Magnetic moments of ScCrGe (Pnma)

The starting structure is that of TmMnGe (Pnma), with Mn replaced by Cr, and Tm replaced by Sc.

VASP relaxed the atoms and the lattice in PBE, with PBE PAW potentials (Sc_sv, Cr_pv, Ge_d), a 520 eV cutoff, Gaussian smearing of 0.1 eV and 4×7×4 k-points along the computed cell's own vectors. The spins are collinear and spin–orbit coupling is left out, so no moment has an orbital part. An atom's moment is the part within a sphere round it, so the atoms' moments needn't add up to the cell's. In a test, such moments on V to Ni lay typically 0.2 to 0.4 μB from measured ordered moments. In a test, a search of spin orders like the one below ended with antiparallel spins for three in four known antiferromagnets, and with parallel ones for seven in eight ferromagnets.

Computing times, on virtual CPUs of a shared Intel Xeon server
Method | k-points | Work | Runs | Total CPU time
PBE (VASP) | 4×7×4 | 1 cell of 12 atoms, relaxed | 10 | 12 h
A total includes any relaxation, mostly from another method's geometry, and further runs for band edges, spin states, other properties or references, whose cells and meshes can differ.

The PBE formation energy is against the pure elements, each relaxed by the same method, and has no fitted corrections. In a test on known compounds, such values lay typically 0.05 eV per atom from measured enthalpies, and over 0.18 in one case of ten. It doesn't show whether the crystal is stable against other compounds.

The crystal is orthorhombic (Pnma). Its 12-atom cell in fractional coordinates:
a, b, c = 6.705, 3.825, 7.889 Å; α, β, γ = 90°, 90°, 90°
Sc 0.551 0.25 0.8328
Sc 0.449 0.75 0.1672
Sc 0.051 0.25 0.6672
Sc 0.949 0.75 0.3328
Cr 0.3952 0.75 0.5371
Cr 0.1048 0.25 0.0371
Cr 0.8952 0.75 0.9629
Cr 0.6048 0.25 0.4629
Ge 0.2451 0.25 0.3538
Ge 0.2549 0.75 0.8538
Ge 0.7451 0.25 0.1462
Ge 0.7549 0.75 0.6462

Spin moments in μB, in the same order of atoms:
PBE: −0.02 0.02 −0.02 0.02 1.96 −1.96 1.96 −1.96 0.00 0.00 0.00 0.00

Net spin moment of the 12-atom cell: PBE gives 0.00 μB
Formation energy: PBE gives −0.466 eV/atom
Volume: PBE gives 16.86 Å³ per atom

In PBE the state given has antiparallel spins that cancel, and no gap or one of under 0.1 eV. Its spins started with sizes of 3 μB on Cr. The crystal was first relaxed from a start with parallel spins, and two other patterns of signs were then tried at that geometry. The lower lay 8 meV per atom of Cr below the first state, so it was relaxed in its turn and is the one given. The first had no atom with a moment of 0.1 μB or more, with a net moment of 0.00 μB for this cell. So small a difference leaves the true order open. The relaxation kept the symmetry of the atoms and their starting spins. Any distortions of under 0.02 Å were then averaged out.